Relaxed structures: W4S3Se3Te2

In W4S3Se3Te2, one Te atom in 6 (site 1 of 2) was replaced by Cl, Sb or Bi. All runs used one cell of 36 atoms, in which the atoms and the lattice relaxed.

W4S3Se3Te2 (P3m1), relaxed in r2SCAN+D3(BJ) (VASP):
{"group": "P3m1", "cell": {"a": 3.301, "c": 26.244}, "sites": [["S", "1b", "1/3", "2/3", 0.0608], ["S", "1b", "1/3", "2/3", 0.1765], ["S", "1c", "2/3", "1/3", 0.9441], ["Se", "1b", "1/3", "2/3", 0.7011], ["Se", "1c", "2/3", "1/3", 0.2956], ["Se", "1c", "2/3", "1/3", 0.8229], ["Te", "1b", "1/3", "2/3", 0.5654], ["Te", "1c", "2/3", "1/3", 0.4313], ["W", "1b", "1/3", "2/3", 0.3586], ["W", "1b", "1/3", "2/3", 0.8868], ["W", "1c", "2/3", "1/3", 0.1187], ["W", "1c", "2/3", "1/3", 0.6381]]}

Cl substituting for Te (site 1 of 2) in W4S3Se3Te2 (P3m1), 1 in 6, spin-polarized, relaxed in r2SCAN+D3(BJ) (VASP):
{"group": "P31m", "cell": {"a": 5.684, "c": 26.264}, "sites": [["Cl", "1a", 0, 0, 0.5794], ["S", "1a", 0, 0, 0.0555], ["S", "2b", "1/3", "2/3", 0.0555], ["S", "3c", 0, 0.6666, 0.8229], ["S", "3c", 0, 0.6666, 0.9389], ["Se", "1a", 0, 0, 0.1772], ["Se", "1a", 0, 0, 0.7043], ["Se", "2b", "1/3", "2/3", 0.1772], ["Se", "2b", "1/3", "2/3", 0.7039], ["Se", "3c", 0, 0.6663, 0.2991], ["Te", "2b", "1/3", "2/3", 0.5658], ["Te", "3c", 0, 0.6678, 0.4353], ["W", "1a", 0, 0, 0.3621], ["W", "1a", 0, 0, 0.8809], ["W", "2b", "1/3", "2/3", 0.3624], ["W", "2b", "1/3", "2/3", 0.8809], ["W", "3c", 0, 0.6661, 0.6405], ["W", "3c", 0, 0.6667, 0.1131]]}

Cl substituting for Te (site 1 of 2) in W4S3Se3Te2 (P3m1), 1 in 6, spin-polarized, relaxed in rev-vdW-DF2 (VASP):
{"group": "P31m", "cell": {"a": 5.686, "c": 26.275}, "sites": [["Cl", "1a", 0, 0, 0.5789], ["S", "1a", 0, 0, 0.0548], ["S", "2b", "1/3", "2/3", 0.0548], ["S", "3c", 0, 0.6666, 0.8223], ["S", "3c", 0, 0.6666, 0.9395], ["Se", "1a", 0, 0, 0.1778], ["Se", "1a", 0, 0, 0.7055], ["Se", "2b", "1/3", "2/3", 0.1778], ["Se", "2b", "1/3", "2/3", 0.7046], ["Se", "3c", 0, 0.6663, 0.2982], ["Te", "2b", "1/3", "2/3", 0.565], ["Te", "3c", 0, 0.6678, 0.4362], ["W", "1a", 0, 0, 0.3622], ["W", "1a", 0, 0, 0.8809], ["W", "2b", "1/3", "2/3", 0.3624], ["W", "2b", "1/3", "2/3", 0.8809], ["W", "3c", 0, 0.6666, 0.1129], ["W", "3c", 0, 0.6677, 0.6404]]}

Sb substituting for Te (site 1 of 2) in W4S3Se3Te2 (P3m1), 1 in 6, spin-polarized, relaxed in r2SCAN+D3(BJ) (VASP):
{"group": "P31m", "cell": {"a": 5.699, "c": 26.275}, "sites": [["S", "1a", 0, 0, 0.0556], ["S", "2b", "1/3", "2/3", 0.0556], ["S", "3c", 0, 0.6667, 0.8238], ["S", "3c", 0, 0.6667, 0.9396], ["Sb", "1a", 0, 0, 0.5647], ["Se", "1a", 0, 0, 0.1769], ["Se", "1a", 0, 0, 0.7055], ["Se", "2b", "1/3", "2/3", 0.1769], ["Se", "2b", "1/3", "2/3", 0.7052], ["Se", "3c", 0, 0.6671, 0.2984], ["Te", "2b", "1/3", "2/3", 0.5691], ["Te", "3c", 0, 0.666, 0.4343], ["W", "1a", 0, 0, 0.3616], ["W", "1a", 0, 0, 0.8817], ["W", "2b", "1/3", "2/3", 0.3613], ["W", "2b", "1/3", "2/3", 0.8817], ["W", "3c", 0, 0.6667, 0.1129], ["W", "3c", 0, 0.6699, 0.6424]]}

Sb substituting for Te (site 1 of 2) in W4S3Se3Te2 (P3m1), 1 in 6, spin-polarized, relaxed in rev-vdW-DF2 (VASP):
{"group": "P31m", "cell": {"a": 5.704, "c": 26.287}, "sites": [["S", "1a", 0, 0, 0.055], ["S", "2b", "1/3", "2/3", 0.055], ["S", "3c", 0, 0.6667, 0.9402], ["S", "3c", 0, 0.6667, 0.8234], ["Sb", "1a", 0, 0, 0.5637], ["Se", "1a", 0, 0, 0.1776], ["Se", "1a", 0, 0, 0.7059], ["Se", "2b", "1/3", "2/3", 0.1776], ["Se", "2b", "1/3", "2/3", 0.706], ["Se", "3c", 0, 0.6671, 0.2977], ["Te", "2b", "1/3", "2/3", 0.5678], ["Te", "3c", 0, 0.666, 0.4353], ["W", "1a", 0, 0, 0.3618], ["W", "1a", 0, 0, 0.8818], ["W", "2b", "1/3", "2/3", 0.3615], ["W", "2b", "1/3", "2/3", 0.8818], ["W", "3c", 0, 0.6667, 0.1128], ["W", "3c", 0, 0.6684, 0.6422]]}

Bi substituting for Te (site 1 of 2) in W4S3Se3Te2 (P3m1), 1 in 6, spin-polarized, relaxed in r2SCAN+D3(BJ) (VASP):
{"group": "P31m", "cell": {"a": 5.7, "c": 26.414}, "sites": [["Bi", "1a", 0, 0, 0.5606], ["S", "1a", 0, 0, 0.0557], ["S", "2b", "1/3", "2/3", 0.0557], ["S", "3c", 0, 0.6667, 0.8247], ["S", "3c", 0, 0.6667, 0.9399], ["Se", "1a", 0, 0, 0.1764], ["Se", "1a", 0, 0, 0.7064], ["Se", "2b", "1/3", "2/3", 0.1764], ["Se", "2b", "1/3", "2/3", 0.7062], ["Se", "3c", 0, 0.6671, 0.2975], ["Te", "2b", "1/3", "2/3", 0.5709], ["Te", "3c", 0, 0.6656, 0.4326], ["W", "1a", 0, 0, 0.3604], ["W", "1a", 0, 0, 0.8824], ["W", "2b", "1/3", "2/3", 0.3601], ["W", "2b", "1/3", "2/3", 0.8823], ["W", "3c", 0, 0.6667, 0.1128], ["W", "3c", 0, 0.6699, 0.6439]]}

Bi substituting for Te (site 1 of 2) in W4S3Se3Te2 (P3m1), 1 in 6, spin-polarized, relaxed in rev-vdW-DF2 (VASP):
{"group": "P31m", "cell": {"a": 5.707, "c": 26.427}, "sites": [["Bi", "1a", 0, 0, 0.5599], ["S", "1a", 0, 0, 0.0551], ["S", "2b", "1/3", "2/3", 0.0551], ["S", "3c", 0, 0.6666, 0.8243], ["S", "3c", 0, "2/3", 0.9405], ["Se", "1a", 0, 0, 0.177], ["Se", "1a", 0, 0, 0.7073], ["Se", "2b", "1/3", "2/3", 0.177], ["Se", "2b", "1/3", "2/3", 0.7069], ["Se", "3c", 0, 0.6672, 0.2968], ["Te", "2b", "1/3", "2/3", 0.57], ["Te", "3c", 0, 0.6655, 0.4335], ["W", "1a", 0, 0, 0.3606], ["W", "1a", 0, 0, 0.8824], ["W", "2b", "1/3", "2/3", 0.3602], ["W", "2b", "1/3", "2/3", 0.8824], ["W", "3c", 0, 0.6667, 0.1126], ["W", "3c", 0, 0.67, 0.6437]]}
